Relaxed structures: Be2ZnCdO4

A uniaxial stress strained Be2ZnCdO4 along [100]. Positive strain is tensile. Indices refer to the conventional cell of the ordered crystal (Pm). The atoms and the rest of the lattice relaxed, so that the only stress is the imposed one.

Be2ZnCdO4 (Pm), -0.5% uniaxial strain along [100], relaxed in PBEsol (Quantum ESPRESSO):
{"group": "Pm", "cell": {"a": 4.686, "b": 2.934, "c": 5.669, "beta": 90.77}, "sites": [["Be", "1a", 0.6919, 0, 0.5782], ["Be", "1b", 0.1994, 0.5, 0.416], ["Cd", "1a", 0.2046, 0, 0.8785], ["O", "1a", 0.3431, 0, 0.524], ["O", "1a", 0.7374, 0, 0.8763], ["O", "1b", 0.2829, 0.5, 0.1484], ["O", "1b", 0.8385, 0.5, 0.4589], ["Zn", "1b", 0.7022, 0.5, 0.1196]]}

Be2ZnCdO4 (Pm), -1% uniaxial strain along [100], relaxed in PBEsol (Quantum ESPRESSO):
{"group": "Pm", "cell": {"a": 4.662, "b": 2.935, "c": 5.68, "beta": 90.79}, "sites": [["Be", "1a", 0.6921, 0, 0.578], ["Be", "1b", 0.1993, 0.5, 0.4161], ["Cd", "1a", 0.2061, 0, 0.8783], ["O", "1a", 0.3425, 0, 0.5237], ["O", "1a", 0.7369, 0, 0.8764], ["O", "1b", 0.2816, 0.5, 0.1485], ["O", "1b", 0.838, 0.5, 0.4593], ["Zn", "1b", 0.7035, 0.5, 0.1199]]}

Be2ZnCdO4 (Pm), -1.5% uniaxial strain along [100], relaxed in PBEsol (Quantum ESPRESSO):
{"group": "Pm", "cell": {"a": 4.639, "b": 2.937, "c": 5.692, "beta": 90.81}, "sites": [["Be", "1a", 0.6922, 0, 0.5777], ["Be", "1b", 0.1992, 0.5, 0.4161], ["Cd", "1a", 0.2076, 0, 0.8781], ["O", "1a", 0.342, 0, 0.5232], ["O", "1a", 0.7364, 0, 0.8764], ["O", "1b", 0.2802, 0.5, 0.1486], ["O", "1b", 0.8375, 0.5, 0.4598], ["Zn", "1b", 0.7049, 0.5, 0.1202]]}

Be2ZnCdO4 (Pm), -1.5% uniaxial strain along [100], other dimensions held, relaxed in PBEsol (Quantum ESPRESSO):
{"group": "Pm", "cell": {"a": 4.639, "b": 2.932, "c": 5.661, "beta": 90.75}, "sites": [["Be", "1a", 0.6925, 0, 0.5781], ["Be", "1b", 0.1995, 0.5, 0.4162], ["Cd", "1a", 0.2063, 0, 0.8776], ["O", "1a", 0.3428, 0, 0.5225], ["O", "1a", 0.736, 0, 0.8767], ["O", "1b", 0.2803, 0.5, 0.148], ["O", "1b", 0.8381, 0.5, 0.4603], ["Zn", "1b", 0.7044, 0.5, 0.1206]]}
